Relaxed structures: Ag2CuAl4

In Ag2CuAl4, a fraction x of the Ag atoms was replaced by Ni. Every composition used one cell of 14 atoms with 4 of these sites, and the atoms and the lattice relaxed.

Ag2CuAl4 (Cm), relaxed in PBEsol (doubtful: the k-mesh, or the interpolation on it, may be too coarse):
{"group": "Cm", "cell": {"a": 5.015, "b": 2.904, "c": 14.944, "beta": 96.35}, "sites": [["Ag", "2a", 0.3587, 0.5, 0.5749], ["Ag", "2a", 0.4271, 0, 0.2783], ["Al", "2a", 0.0733, 0.5, 0.7215], ["Al", "2a", 0.1426, 0, 0.4266], ["Al", "2a", 0.2091, 0.5, 0.1288], ["Al", "2a", 0.2902, 0, 0.8707], ["Cu", "2a", 0.499, 0.5, 0.9992]]}

NiAg3Cu2Al8 (Pm), relaxed in HSE06 (doubtful: the k-mesh, or the interpolation on it, may be too coarse):
{"group": "Pm", "cell": {"a": 5.005, "b": 2.864, "c": 14.91, "beta": 96.5}, "sites": [["Ag", "1a", 0.5709, 0, 0.7127], ["Ag", "1b", 0.0743, 0.5, 0.7169], ["Ag", "1b", 0.6428, 0.5, 0.4249], ["Al", "1a", 0.2897, 0, 0.8702], ["Al", "1a", 0.4166, 0, 0.2858], ["Al", "1a", 0.7144, 0, 0.1389], ["Al", "1a", 0.8687, 0, 0.5655], ["Al", "1b", 0.2106, 0.5, 0.1354], ["Al", "1b", 0.3356, 0.5, 0.5562], ["Al", "1b", 0.7885, 0.5, 0.8688], ["Al", "1b", 0.9461, 0.5, 0.2927], ["Cu", "1a", 0.997, 0, 0.0031], ["Cu", "1b", 0.5031, 0.5, 0.004], ["Ni", "1a", 0.1419, 0, 0.4249]]}

NiAgCuAl4 (Pm), relaxed in HSE06 (doubtful: the k-mesh, or the interpolation on it, may be too coarse):
{"group": "Pm", "cell": {"a": 4.905, "b": 2.84, "c": 14.631, "beta": 96.57}, "sites": [["Ag", "1b", 0.0791, 0.5, 0.7172], ["Ag", "1b", 0.6373, 0.5, 0.4292], ["Al", "1a", 0.2965, 0, 0.8637], ["Al", "1a", 0.419, 0, 0.2865], ["Al", "1a", 0.7149, 0, 0.1374], ["Al", "1a", 0.8577, 0, 0.5729], ["Al", "1b", 0.2099, 0.5, 0.1321], ["Al", "1b", 0.3577, 0.5, 0.5726], ["Al", "1b", 0.7667, 0.5, 0.8515], ["Al", "1b", 0.9477, 0.5, 0.2965], ["Cu", "1a", 0.9898, 0, 0.9951], ["Cu", "1b", 0.5079, 0.5, 0.9991], ["Ni", "1a", 0.1416, 0, 0.4332], ["Ni", "1a", 0.5742, 0, 0.7129]]}

Ni3AgCu2Al8 (Pm), relaxed in HSE06 (doubtful: the k-mesh, or the interpolation on it, may be too coarse):
{"group": "Pm", "cell": {"a": 4.821, "b": 2.816, "c": 14.372, "beta": 96.65}, "sites": [["Ag", "1b", 0.6533, 0.5, 0.4385], ["Al", "1a", 0.2786, 0, 0.8466], ["Al", "1a", 0.4291, 0, 0.2904], ["Al", "1a", 0.7134, 0, 0.1343], ["Al", "1a", 0.8687, 0, 0.5897], ["Al", "1b", 0.2097, 0.5, 0.1314], ["Al", "1b", 0.3446, 0.5, 0.5794], ["Al", "1b", 0.7759, 0.5, 0.8436], ["Al", "1b", 0.9511, 0.5, 0.298], ["Cu", "1a", 0.9929, 0, 0.9908], ["Cu", "1b", 0.4972, 0.5, 0.9915], ["Ni", "1a", 0.1527, 0, 0.4361], ["Ni", "1a", 0.561, 0, 0.713], ["Ni", "1b", 0.0719, 0.5, 0.7167]]}

Ni2CuAl4 (Cm), relaxed in PBEsol (doubtful: the k-mesh, or the interpolation on it, may be too coarse):
{"group": "Cm", "cell": {"a": 4.757, "b": 2.743, "c": 14.093, "beta": 96.42}, "sites": [["Al", "2a", 0.2123, 0.5, 0.1365], ["Al", "2a", 0.2814, 0, 0.8452], ["Al", "2a", 0.358, 0.5, 0.5737], ["Al", "2a", 0.4349, 0, 0.3045], ["Cu", "2a", 0.4974, 0.5, 0.9924], ["Ni", "2a", 0.0698, 0.5, 0.7104], ["Ni", "2a", 0.1463, 0, 0.4373]]}
